Relaxed structures: WPd2Ag

Films of WPd2Ag with (110) faces were cut to different thicknesses. Each has the bulk's composition, and bare surfaces. The in-plane lattice was held at the bulk's, and all atoms relaxed.

WPd2Ag (P4/mmm), relaxed in r2SCAN+D3(BJ)-ATM:
{"group": "P4/mmm", "cell": {"a": 2.788, "c": 7.927}, "sites": [["Ag", "1b", 0, 0, 0.5], ["Pd", "2h", 0.5, 0.5, 0.2374], ["W", "1a", 0, 0, 0]]}

The (110) surface of WPd2Ag (P4/mmm), 3.9 Å film, relaxed in r2SCAN:
8
Lattice="7.9477 0 0 0 3.9531 0 0 0 14.9661" pbc="T T F"
Pd 1.882 0 6.484
Pd 6.066 0 6.484
Ag 3.974 1.977 6.484
W 0 1.977 6.676
W 0 0 8.29
Ag 3.974 0 8.482
Pd 1.882 1.977 8.482
Pd 6.066 1.977 8.482

The (110) surface of WPd2Ag (P4/mmm), 3.9 Å film, relaxed in PBEsol:
8
Lattice="7.8576 0 0 0 3.9321 0 0 0 14.9661" pbc="T T F"
Pd 1.872 0 6.503
Pd 5.986 0 6.503
Ag 3.929 1.966 6.493
W 0 1.966 6.67
W 0 0 8.296
Ag 3.929 0 8.473
Pd 1.872 1.966 8.464
Pd 5.986 1.966 8.464

The (110) surface of WPd2Ag (P4/mmm), 3.9 Å film, relaxed in r2SCAN+D3(BJ)-ATM:
8
Lattice="7.9274 0 0 0 3.9423 0 0 0 14.9661" pbc="T T F"
Pd 1.882 0 6.483
Pd 6.045 0 6.483
Ag 3.964 1.971 6.482
W 0 1.971 6.675
W 0 0 8.291
Ag 3.964 0 8.484
Pd 1.882 1.971 8.483
Pd 6.045 1.971 8.483

The (110) surface of WPd2Ag (P4/mmm), 5.9 Å film, relaxed in r2SCAN:
12
Lattice="7.9477 0 0 0 3.9531 0 0 0 16.9321" pbc="T T F"
Pd 1.796 0 6.431
Pd 6.152 0 6.431
Ag 3.974 1.977 6.372
W 0 1.977 6.76
W 0 0 8.466
Ag 3.974 0 8.466
Pd 1.979 1.977 8.466
Pd 5.968 1.977 8.466
W 0 1.977 10.172
Pd 1.796 0 10.501
Pd 6.152 0 10.501
Ag 3.974 1.977 10.56

The (110) surface of WPd2Ag (P4/mmm), 5.9 Å film, relaxed in PBEsol:
12
Lattice="7.8576 0 0 0 3.9321 0 0 0 16.9321" pbc="T T F"
Ag 3.929 1.966 6.406
Pd 1.795 0 6.457
Pd 6.062 0 6.457
W 0 1.966 6.736
W 0 0 8.466
Ag 3.929 0 8.466
Pd 1.945 1.966 8.466
Pd 5.912 1.966 8.466
W 0 1.966 10.197
Pd 1.795 0 10.475
Pd 6.062 0 10.475
Ag 3.929 1.966 10.526

The (110) surface of WPd2Ag (P4/mmm), 5.9 Å film, relaxed in r2SCAN+D3(BJ)-ATM:
12
Lattice="7.9274 0 0 0 3.9423 0 0 0 16.9321" pbc="T T F"
Pd 1.799 0 6.435
Pd 6.128 0 6.435
Ag 3.964 1.971 6.376
W 0 1.971 6.757
W 0 0 8.466
Ag 3.964 0 8.466
Pd 1.976 1.971 8.466
Pd 5.951 1.971 8.466
W 0 1.971 10.175
Pd 1.799 0 10.497
Pd 6.128 0 10.497
Ag 3.964 1.971 10.556

The (110) surface of WPd2Ag (P4/mmm), 7.9 Å film, relaxed in r2SCAN:
16
Lattice="7.9477 0 0 0 3.9531 0 0 0 18.8982" pbc="T T F"
Ag 3.974 1.977 6.326
Pd 1.789 0 6.437
Pd 6.158 0 6.437
W 0 1.977 6.767
Ag 3.974 0 8.356
W 0 0 8.479
Pd 1.959 1.977 8.451
Pd 5.988 1.977 8.451
Pd 1.959 0 10.447
Pd 5.988 0 10.447
W 0 1.977 10.419
Ag 3.974 1.977 10.542
W 0 0 12.131
Pd 1.789 1.977 12.461
Pd 6.158 1.977 12.461
Ag 3.974 0 12.572

The (110) surface of WPd2Ag (P4/mmm), 7.9 Å film, relaxed in PBEsol:
16
Lattice="7.8576 0 0 0 3.9321 0 0 0 18.8982" pbc="T T F"
Ag 3.929 1.966 6.37
Pd 1.79 0 6.47
Pd 6.067 0 6.47
W 0 1.966 6.75
Ag 3.929 0 8.376
W 0 0 8.478
Pd 1.933 1.966 8.459
Pd 5.924 1.966 8.459
Pd 1.933 0 10.439
Pd 5.924 0 10.439
W 0 1.966 10.42
Ag 3.929 1.966 10.522
W 0 0 12.149
Pd 1.79 1.966 12.428
Pd 6.067 1.966 12.428
Ag 3.929 0 12.528

The (110) surface of WPd2Ag (P4/mmm), 7.9 Å film, relaxed in r2SCAN+D3(BJ)-ATM:
16
Lattice="7.9274 0 0 0 3.9423 0 0 0 18.8982" pbc="T T F"
Ag 3.964 1.971 6.334
Pd 1.793 0 6.443
Pd 6.135 0 6.443
W 0 1.971 6.767
Ag 3.964 0 8.364
W 0 0 8.48
Pd 1.957 1.971 8.454
Pd 5.97 1.971 8.454
Pd 1.957 0 10.444
Pd 5.97 0 10.444
W 0 1.971 10.418
Ag 3.964 1.971 10.535
W 0 0 12.132
Pd 1.793 1.971 12.455
Pd 6.135 1.971 12.455
Ag 3.964 0 12.564
